Crystal record: AuNi3In (C2/m)

AuNi3In was modelled from AgCu3In (P-1) by replacing Cu by Ni, then replacing Ag by Au.

PBEsol: plane-wave DFT (VASP), gave the structure
SevenNet-0: machine-learned potential, relaxed for itself
r2SCAN: meta-GGA DFT (GPAW), at the PBEsol geometry

Computing times, on virtual CPUs of a shared Intel Xeon server
Method | k-points | One run
PBEsol (VASP) | 7×7×5 | not given
TM (VASP) | 7×7×5 | not given
r2SCAN (GPAW) | 7×7×5 | 14 min on 8 CPUs
SevenNet-0 | n/a | under 1 s on 1 CPU
One run is the wall time to compute the 10-atom cell from scratch, at fixed geometry with those k-points, plus any analysis of its bands, orbitals and charges, which differs between methods.

The properties listed below are for a state with no moment on Ni. The density of states is a broadened average over interpolated bands, and can be 20% or more from the value at the Fermi level itself.

Formation energy (eV/atom): PBEsol gives 0.015, SevenNet-0 gives 0.003
Volume per atom (Å³): PBEsol gives 13.64, SevenNet-0 gives 14.22
Bulk modulus (GPa): SevenNet-0 gives 144
Density of states within 0.4 eV of E_F (states/eV per atom): PBEsol gives 1.07, r2SCAN gives 0.97

It has no band gap in PBEsol, and the states at the Fermi level are mainly Ni d.

At 0 K, SevenNet-0 finds no imaginary vibration in a supercell of 80 atoms.

The crystal is monoclinic (C2/m). Its primitive cell in fractional coordinates:
a, b, c = 4.631, 4.883, 6.658 Å; α, β, γ = 68.49°, 77.76°, 90°
Ni 0 0 0
Ni 0.5 0 0
Ni 0.1605 0.1054 0.2983
Ni 0.8395 0.8946 0.7017
Ni 0.1605 0.5962 0.2983
Ni 0.8395 0.4038 0.7017
Au 0.2866 0.5622 0.8756
Au 0.7134 0.4378 0.1244
In 0.3625 0.1944 0.6111
In 0.6375 0.8056 0.3889